Relaxed structures: MgZn2Se3

In MgZn2Se3, every Se atom was replaced by S or Te. Each began in the structure of MgZn2Se3, and the atoms and the lattice relaxed within its symmetry.

MgZn2Se3 (P3m1), relaxed in PBEsol (Quantum ESPRESSO):
{"group": "P3m1", "cell": {"a": 4.043, "c": 9.966}, "sites": [["Mg", "1a", 0, 0, 0.0011], ["Se", "1a", 0, 0, 0.2593], ["Se", "1b", "1/3", "2/3", 0.5834], ["Se", "1c", "2/3", "1/3", 0.906], ["Zn", "1b", "1/3", "2/3", 0.3388], ["Zn", "1c", "2/3", "1/3", 0.6614]]}

MgZn2S3 (P3m1), held on the lattice of MgZn2Se3, relaxed in r2SCAN (VASP):
{"group": "P3m1", "cell": {"a": 4.065, "c": 9.998}, "sites": [["Mg", "1a", 0, 0, 0.998], ["S", "1a", 0, 0, 0.2582], ["S", "1b", "1/3", "2/3", 0.5836], ["S", "1c", "2/3", "1/3", 0.9076], ["Zn", "1b", "1/3", "2/3", 0.3397], ["Zn", "1c", "2/3", "1/3", 0.663]]}

MgZn2S3 (P3m1), held on the lattice of MgZn2Se3, relaxed in PBEsol (Quantum ESPRESSO):
{"group": "P3m1", "cell": {"a": 4.043, "c": 9.967}, "sites": [["Mg", "1a", 0, 0, 0.9983], ["S", "1a", 0, 0, 0.2596], ["S", "1b", "1/3", "2/3", 0.5835], ["S", "1c", "2/3", "1/3", 0.9059], ["Zn", "1b", "1/3", "2/3", 0.3403], ["Zn", "1c", "2/3", "1/3", 0.6624]]}
